Relaxed structures: GePb3

Hydrostatic pressure was applied to GePb3. The atoms and the lattice relaxed at each pressure.

GePb3 (P-4m2), at 1 GPa, relaxed in PBE (VASP) (doubtful):
{"group": "P-4m2", "cell": {"a": 4.695, "c": 6.777}, "sites": [["Ge", "1a", 0, 0, 0], ["Pb", "1c", 0.5, 0.5, 0.5], ["Pb", "2g", 0, 0.5, 0.7738]]}

GePb3 (P-4m2), at 2 GPa, relaxed in PBE (VASP):
{"group": "P-4m2", "cell": {"a": 4.656, "c": 6.705}, "sites": [["Ge", "1a", 0, 0, 0], ["Pb", "1c", 0.5, 0.5, 0.5], ["Pb", "2g", 0, 0.5, 0.7738]]}

GePb3 (P-4m2), at 3 GPa, relaxed in PBE (VASP):
{"group": "P-4m2", "cell": {"a": 4.62, "c": 6.645}, "sites": [["Ge", "1a", 0, 0, 0], ["Pb", "1c", 0.5, 0.5, 0.5], ["Pb", "2g", 0, 0.5, 0.7738]]}
